Relaxed structures: Ba2HfNbO6

Shear strain was applied to Ba2HfNbO6 between [001] and [110]. The strain is the decrease of the right angle between them, in hundredths of a radian. Only the atoms relaxed in the strained cells.

Ba2HfNbO6 (P4/mmm), +2.25% shear strain between [001] and [110], relaxed in PBEsol (VASP):
{"group": "C2/m", "cell": {"a": 5.822, "b": 5.822, "c": 8.247, "beta": 91.29}, "sites": [["Ba", "4i", 0.0004, 0.5, 0.7521], ["Hf", "2c", 0, 0, 0.5], ["Nb", "2a", 0, 0, 0], ["O", "4e", 0.25, 0.25, 0], ["O", "4f", 0.25, 0.25, 0.5], ["O", "4i", 0.0006, 0, 0.7535]]}

Ba2HfNbO6 (P4/mmm), +4.5% shear strain between [001] and [110], relaxed in PBEsol (VASP):
{"group": "C2/m", "cell": {"a": 5.823, "b": 5.822, "c": 8.248, "beta": 92.58}, "sites": [["Ba", "4i", 0.0008, 0.5, 0.752], ["Hf", "2c", 0, 0, 0.5], ["Nb", "2a", 0, 0, 0], ["O", "4e", 0.25, 0.25, 0], ["O", "4f", 0.25, 0.25, 0.5], ["O", "4i", 0.0012, 0, 0.7535]]}

Ba2HfNbO6 (P4/mmm), +6.75% shear strain between [001] and [110], relaxed in PBEsol (VASP):
{"group": "C2/m", "cell": {"a": 5.825, "b": 5.822, "c": 8.251, "beta": 93.87}, "sites": [["Ba", "4i", 0.0012, 0.5, 0.7519], ["Hf", "2c", 0, 0, 0.5], ["Nb", "2a", 0, 0, 0], ["O", "4e", 0.25, 0.25, 0], ["O", "4f", 0.25, 0.25, 0.5], ["O", "4i", 0.0017, 0, 0.7536]]}
